Relaxed structures: SnGe4Si

In SnGe4Si, every Si atom was replaced by C or Pb. Each began in the structure of SnGe4Si, and the atoms and the lattice relaxed within its symmetry.

SnGe4Si (P21), relaxed in PBEsol (VASP):
{"group": "P2_1", "cell": {"a": 7.032, "b": 6.692, "c": 7.035, "beta": 119.98}, "sites": [["Ge", "2a", 0.1702, 0.932, 0.5225], ["Ge", "2a", 0.1702, 0.5626, 0.5082], ["Ge", "2a", 0.1926, 0.4568, 0.1865], ["Ge", "2a", 0.4831, 0.4232, 0.8406], ["Si", "2a", 0.4933, 0.0618, 0.834], ["Sn", "2a", 0.1715, 0.0636, 0.1699]]}

SnGe4Si (P21), relaxed in PBE (SIESTA):
{"group": "P2_1", "cell": {"a": 7.185, "b": 6.838, "c": 7.188, "beta": 119.98}, "sites": [["Ge", "2a", 0.1423, 0.0774, 0.6586], ["Ge", "2a", 0.1488, 0.5668, 0.9767], ["Ge", "2a", 0.1624, 0.9374, 0.9923], ["Ge", "2a", 0.4925, 0.5438, 0.6847], ["Si", "2a", 0.1592, 0.4382, 0.665], ["Sn", "2a", 0.4979, 0.9365, 0.6703]]}

SnGe4C (P21), relaxed in PBEsol (VASP):
{"group": "P2_1", "cell": {"a": 6.62, "b": 6.23, "c": 6.638, "beta": 119.81}, "sites": [["C", "2a", 0.3621, 0.9426, 0.4889], ["Ge", "2a", 0.008, 0.4363, 0.1889], ["Ge", "2a", 0.0796, 0.0474, 0.2025], ["Ge", "2a", 0.329, 0.0242, 0.7619], ["Ge", "2a", 0.3676, 0.612, 0.4897], ["Sn", "2a", 0.3167, 0.4375, 0.8249]]}

SnGe4Pb (P21), relaxed in PBEsol (VASP):
{"group": "P2_1", "cell": {"a": 7.36, "b": 6.98, "c": 7.364, "beta": 119.95}, "sites": [["Ge", "2a", 0.0034, 0.0612, 0.1594], ["Ge", "2a", 0.0062, 0.4175, 0.1506], ["Ge", "2a", 0.3072, 0.4529, 0.8274], ["Ge", "2a", 0.3175, 0.9427, 0.4736], ["Pb", "2a", 0.3276, 0.0629, 0.8303], ["Sn", "2a", 0.3264, 0.5629, 0.4936]]}

SnGe4Pb (P21), relaxed in PBE (SIESTA):
{"group": "P2_1", "cell": {"a": 7.548, "b": 7.147, "c": 7.552, "beta": 119.96}, "sites": [["Ge", "2a", 0.0038, 0.0612, 0.1605], ["Ge", "2a", 0.0067, 0.4183, 0.151], ["Ge", "2a", 0.3071, 0.453, 0.8257], ["Ge", "2a", 0.3186, 0.9422, 0.4748], ["Pb", "2a", 0.328, 0.0625, 0.831], ["Sn", "2a", 0.3267, 0.5627, 0.4931]]}
